Relaxed structures: DyPd2Sn

In DyPd2Sn, one Sn atom in 8 was replaced by Ga, In or Sb. All runs used one cell of 32 atoms, in which the atoms and the lattice relaxed.

DyPd2Sn (Fm-3m), spin-polarized, relaxed in PBEsol:
{"group": "Fm-3m", "cell": {"a": 6.689}, "sites": [["Dy", "4a", 0, 0, 0], ["Pd", "8c", 0.25, 0.25, 0.25], ["Sn", "4b", 0, 0, 0.5]]}

DyPd2Sn (Fm-3m), spin-polarized, relaxed in r2SCAN:
{"group": "Fm-3m", "cell": {"a": 6.75}, "sites": [["Dy", "4a", 0, 0, 0], ["Pd", "8c", 0.25, 0.25, 0.25], ["Sn", "4b", 0, 0, 0.5]]}

Ga substituting for Sn in DyPd2Sn (Fm-3m), 1 in 8, spin-polarized, relaxed in PBEsol:
{"group": "Fm-3m", "cell": {"a": 13.342}, "sites": [["Dy", "8c", 0.25, 0.25, 0.25], ["Dy", "24e", 0, 0, 0.2509], ["Ga", "4b", 0, 0, 0.5], ["Pd", "32f", 0.1213, 0.1213, 0.3787], ["Pd", "32f", 0.1245, 0.1245, 0.1245], ["Sn", "4a", 0, 0, 0], ["Sn", "24d", 0, 0.25, 0.25]]}

Ga substituting for Sn in DyPd2Sn (Fm-3m), 1 in 8, spin-polarized, relaxed in r2SCAN:
{"group": "Fm-3m", "cell": {"a": 13.477}, "sites": [["Dy", "8c", 0.25, 0.25, 0.25], ["Dy", "24e", 0, 0, 0.251], ["Ga", "4b", 0, 0, 0.5], ["Pd", "32f", 0.1217, 0.1217, 0.3783], ["Pd", "32f", 0.1249, 0.1249, 0.1249], ["Sn", "4a", 0, 0, 0], ["Sn", "24d", 0, 0.25, 0.25]]}

In substituting for Sn in DyPd2Sn (Fm-3m), 1 in 8, spin-polarized, relaxed in PBEsol:
{"group": "Fm-3m", "cell": {"a": 13.382}, "sites": [["Dy", "8c", 0.25, 0.25, 0.25], ["Dy", "24e", 0, 0, 0.2504], ["In", "4b", 0, 0, 0.5], ["Pd", "32f", 0.1246, 0.1246, 0.1246], ["Pd", "32f", 0.125, 0.125, 0.375], ["Sn", "4a", 0, 0, 0], ["Sn", "24d", 0, 0.25, 0.25]]}
